Relaxed structures: BaSrZr2O6

In BaSrZr2O6, every Sr atom was replaced by Ca, Sn or Pb. Each began in the structure of BaSrZr2O6, and the atoms and the lattice relaxed within its symmetry.

BaCaZr2O6 (I-42m), held on the lattice of BaSrZr2O6, relaxed in PBE (Quantum ESPRESSO):
{"group": "I-42m", "cell": {"a": 5.888, "c": 8.454}, "sites": [["Ba", "2a", 0, 0, 0], ["Ca", "2b", 0, 0, 0.5], ["O", "4c", 0, 0.5, 0], ["O", "8i", 0.1955, 0.1955, 0.7292], ["Zr", "4d", 0, 0.5, 0.25]]}
